Relaxed structures: MgAg

In MgAg, every Mg atom was replaced by Li, Sc or Cd. Each began in the structure of MgAg, and the atoms and the lattice relaxed within its symmetry.

MgAg (Pm-3m), relaxed in LAK (VASP):
{"group": "Pm-3m", "cell": {"a": 3.367}, "sites": [["Ag", "1a", 0, 0, 0], ["Mg", "1b", 0.5, 0.5, 0.5]]}

LiAg (Pm-3m), relaxed in LAK (VASP):
{"group": "Pm-3m", "cell": {"a": 3.253}, "sites": [["Ag", "1a", 0, 0, 0], ["Li", "1b", 0.5, 0.5, 0.5]]}

ScAg (Pm-3m), relaxed in LAK (VASP):
{"group": "Pm-3m", "cell": {"a": 3.485}, "sites": [["Ag", "1a", 0, 0, 0], ["Sc", "1b", 0.5, 0.5, 0.5]]}

CdAg (Pm-3m), relaxed in LAK (VASP):
{"group": "Pm-3m", "cell": {"a": 3.467}, "sites": [["Ag", "1a", 0, 0, 0], ["Cd", "1b", 0.5, 0.5, 0.5]]}

CdAg (Pm-3m), held on the lattice of MgAg, relaxed in PBEsol (Quantum ESPRESSO):
{"group": "Pm-3m", "cell": {"a": 3.282}, "sites": [["Ag", "1a", 0, 0, 0], ["Cd", "1b", 0.5, 0.5, 0.5]]}

CdAg (Pm-3m), held on the lattice of MgAg, relaxed in LAK (VASP):
{"group": "Pm-3m", "cell": {"a": 3.367}, "sites": [["Ag", "1a", 0, 0, 0], ["Cd", "1b", 0.5, 0.5, 0.5]]}

CdAg (Pm-3m), held on the lattice of MgAg, relaxed in PBE (CP2K):
{"group": "Pm-3m", "cell": {"a": 3.344}, "sites": [["Ag", "1a", 0, 0, 0], ["Cd", "1b", 0.5, 0.5, 0.5]]}
